Relaxed structures: SrC2

In SrC2, every Sr atom was replaced by Mg or Ba. Each began in the structure of SrC2, and the atoms and the lattice relaxed within its symmetry.

BaC2 (I4/mmm), held on the lattice of SrC2, relaxed in PBE (VASP):
{"group": "I4/mmm", "cell": {"a": 4.128, "c": 6.813}, "sites": [["Ba", "2a", 0, 0, 0], ["C", "4e", 0, 0, 0.4081]]}
